Relaxed structures: SrLaRh5As2

In SrLaRh5As2, one La atom in 4 was replaced by Zr, Ce or Gd. All runs used one cell of 36 atoms, in which the atoms and the lattice relaxed.

SrLaRh5As2 (P4/mmm), relaxed in PBEsol:
{"group": "P4/mmm", "cell": {"a": 4.184, "c": 9.198}, "sites": [["As", "2h", 0.5, 0.5, 0.1533], ["La", "1b", 0, 0, 0.5], ["Rh", "1d", 0.5, 0.5, 0.5], ["Rh", "4i", 0, 0.5, 0.2732], ["Sr", "1a", 0, 0, 0]]}

SrLaRh5As2 (P4/mmm), relaxed in r2SCAN:
{"group": "P4/mmm", "cell": {"a": 4.23, "c": 9.303}, "sites": [["As", "2h", 0.5, 0.5, 0.1579], ["La", "1b", 0, 0, 0.5], ["Rh", "1d", 0.5, 0.5, 0.5], ["Rh", "4i", 0, 0.5, 0.2724], ["Sr", "1a", 0, 0, 0]]}

Zr substituting for La in SrLaRh5As2 (P4/mmm), 1 in 4, relaxed in PBEsol:
{"group": "I4/mmm", "cell": {"a": 8.327, "c": 18.286}, "sites": [["As", "16m", 0.2488, 0.2488, 0.1733], ["La", "2b", 0, 0, 0.5], ["La", "4c", 0, 0.5, 0], ["Rh", "8h", 0.2421, 0.2421, 0], ["Rh", "16n", 0, 0.2404, 0.1097], ["Rh", "16n", 0, 0.2522, 0.3873], ["Sr", "4d", 0, 0.5, 0.25], ["Sr", "4e", 0, 0, 0.2507], ["Zr", "2a", 0, 0, 0]]}

Zr substituting for La in SrLaRh5As2 (P4/mmm), 1 in 4, relaxed in r2SCAN:
{"group": "I4/mmm", "cell": {"a": 8.417, "c": 18.484}, "sites": [["As", "16m", 0.2487, 0.2487, 0.1709], ["La", "2b", 0, 0, 0.5], ["La", "4c", 0, 0.5, 0], ["Rh", "8h", 0.2409, 0.2409, 0], ["Rh", "16n", 0, 0.2391, 0.1096], ["Rh", "16n", 0, 0.252, 0.3869], ["Sr", "4d", 0, 0.5, 0.25], ["Sr", "4e", 0, 0, 0.2507], ["Zr", "2a", 0, 0, 0]]}

Ce substituting for La in SrLaRh5As2 (P4/mmm), 1 in 4, relaxed in PBEsol:
{"group": "I4/mmm", "cell": {"a": 8.348, "c": 18.367}, "sites": [["As", "16m", 0.2497, 0.2497, 0.1734], ["Ce", "2a", 0, 0, 0], ["La", "2b", 0, 0, 0.5], ["La", "4c", 0, 0.5, 0], ["Rh", "8h", 0.2437, 0.2437, 0], ["Rh", "16n", 0, 0.2444, 0.1117], ["Rh", "16n", 0, 0.2506, 0.3869], ["Sr", "4d", 0, 0.5, 0.25], ["Sr", "4e", 0, 0, 0.2504]]}

Ce substituting for La in SrLaRh5As2 (P4/mmm), 1 in 4, relaxed in r2SCAN:
{"group": "I4/mmm", "cell": {"a": 8.437, "c": 18.582}, "sites": [["As", "16m", 0.2496, 0.2496, 0.171], ["Ce", "2a", 0, 0, 0], ["La", "2b", 0, 0, 0.5], ["La", "4c", 0, 0.5, 0], ["Rh", "8h", 0.2429, 0.2429, 0], ["Rh", "16n", 0, 0.2439, 0.1119], ["Rh", "16n", 0, 0.2504, 0.3866], ["Sr", "4d", 0, 0.5, 0.25], ["Sr", "4e", 0, 0, 0.2503]]}

Gd substituting for La in SrLaRh5As2 (P4/mmm), 1 in 4, spin-polarized, relaxed in PBEsol:
{"group": "I4/mmm", "cell": {"a": 8.352, "c": 18.356}, "sites": [["As", "16m", 0.2494, 0.2494, 0.1731], ["Gd", "2a", 0, 0, 0], ["La", "2b", 0, 0, 0.5], ["La", "4c", 0, 0.5, 0], ["Rh", "8h", 0.2483, 0.2483, 0], ["Rh", "16n", 0, 0.2471, 0.112], ["Rh", "16n", 0, 0.2507, 0.3868], ["Sr", "4d", 0, 0.5, 0.25], ["Sr", "4e", 0, 0, 0.25]]}
